YZn4Al8 (I4/mmm)

This crystal was built from YCu4Al8 (I4/mmm) by replacing Cu by Zn.

Quantum ESPRESSO relaxed the cell in PBE, with GBRV 1.5 ultrasoft PBE pseudopotentials, cutoffs of 45 Ry for the orbitals and 360 Ry for the density, and Gaussian smearing of 0.1 eV. A copy was also relaxed with the machine-learned potential PET-OMat-S.

Computing times, on virtual CPUs of a shared server
Method | k-points | One run
PBE (Quantum ESPRESSO) | 7×7×7 | 1.8 min on 8 CPUs
PET-OMat-S | n/a | under 1 s on 1 CPU
One run is the wall time to compute the 13-atom cell from scratch, at fixed geometry with those k-points, plus any analysis of its bands, orbitals and charges, which differs between methods.

The density of states is a broadened average over interpolated bands, and can be 20% or more from the value at the Fermi level itself.

The crystal is tetragonal (I4/mmm). Its primitive cell in POSCAR format:
YZn4Al8
1.0
-2.5727 4.6472 -4.6472
-2.5727 -4.6472 4.6472
2.5727 4.6472 4.6472
Al Zn Y
8 4 1
Direct
0.6444 0 0.6444
0 0.3556 0.3556
0 0.6444 0.6444
0.3556 0 0.3556
0.7163 0.5 0.2163
0.5 0.2837 0.7837
0.5 0.7163 0.2163
0.2837 0.5 0.7837
0 0.5 0
0.5 0.5 0.5
0 0 0.5
0.5 0 0
0 0 0

Property | PBE | PET-OMat-S
Formation energy (eV/atom) | −0.087 | −0.098
Volume per atom (Å³) | 17.10 | 17.11
Bulk modulus (GPa) | n/a | 73
Density of states within 0.4 eV of E_F (states/eV per atom) | 0.44 | n/a

It has no band gap in PBE.

At 0 K, PET-OMat-S finds no imaginary vibration at the zone centre.